Cubic MgTiRhGa from first principles

The starting structure is a calculated one from the Open Quantum Materials Database.

We optimised the atoms and lattice with plane-wave r2SCAN in VASP, keeping the symmetry. We then ran the hybrid HSE06 (VASP) on the result.

Computing times, on virtual CPUs of a shared Intel Xeon server
Method | k-points | One run
r2SCAN (VASP) | 8×8×8 | not given
TM (VASP) | 8×8×8 | not given
LAK (VASP) | 8×8×8 | not given
HSE06 (VASP) | 4×4×4 | not given
TPSSh (VASP) | 4×4×4 | not given
PBEsol+DMFT (w2dynamics) | 16×16×16 | 6.4 min on 8 CPUs
One run is the wall time to compute the 4-atom cell from scratch, at fixed geometry with those k-points, plus any analysis of its bands, orbitals and charges, which differs between methods. DMFT's k-points and times are for primitive cells, which can have fewer atoms, and one run covers its bands and all the iterations of its loop.

A mobility here is the drift mobility that phonons alone allow, with no impurities, defects or alloy disorder; a Hall mobility can be 0.6 to 2 times that. It is from the Boltzmann equation at the r2SCAN geometry, with bands fitted to a separate HSE06 run and spin–orbit coupling added. The phonons and couplings are PBEsol's, as the program for them takes no meta-GGA. The phonons are adjusted to match the speeds of sound and zone-centre vibrations of r2SCAN (VASP), and PBEsol's permittivity is lowered by a rule tuned to measured ones. In tests with r2SCAN the mobility was 0.7 to 1.2 times the highest measured one for the purest crystals (Si, Ge, GaAs and InP). Across 33 crystals this ratio was typically 1.3, as it was with PBEsol, and between 0.8 and 5 in four cases out of five. A change of under about 10% can be numerical.

The crystal is cubic (F-43m). Its primitive cell in extended XYZ format, in Å:
4
Lattice="0 3.1011 3.1011 3.1011 0 3.1011 3.1011 3.1011 0" pbc="T T T"
Mg 0 0 0
Ti 4.652 4.652 4.652
Ga 1.551 1.551 1.551
Rh 3.101 3.101 3.101

At 0 K, r2SCAN finds no imaginary vibration at the zone centre.

Property | Method and value
Band gap (eV) | r2SCAN gives 0.90, HSE06 gives 1.14
Formation energy (eV/atom) | r2SCAN gives −0.575
Volume per atom (Å³) | r2SCAN gives 14.91
Electron mobility at 300 K (mean over directions), in cm²/(V s) | r2SCAN gives 36.5

In r2SCAN the gap is indirect; the valence edge is mainly Ti d and Rh d; the conduction edge is mainly Rh d and Ti d. Dynamical mean-field theory (PBEsol+DMFT in w2dynamics; U = 4.5 eV and J = 0.67 eV on Rh d; U = 3.7 eV and J = 0.57 eV on Ti d) describes the paramagnet at 600 K. Such results depend on U and J, and a gap is typically 0.6 eV off. The paramagnet is an insulator, whose states are 69% Ti and Rh d just below the gap and 86% just above. It has a gap of about 0.7 eV and no large unscreened d moment.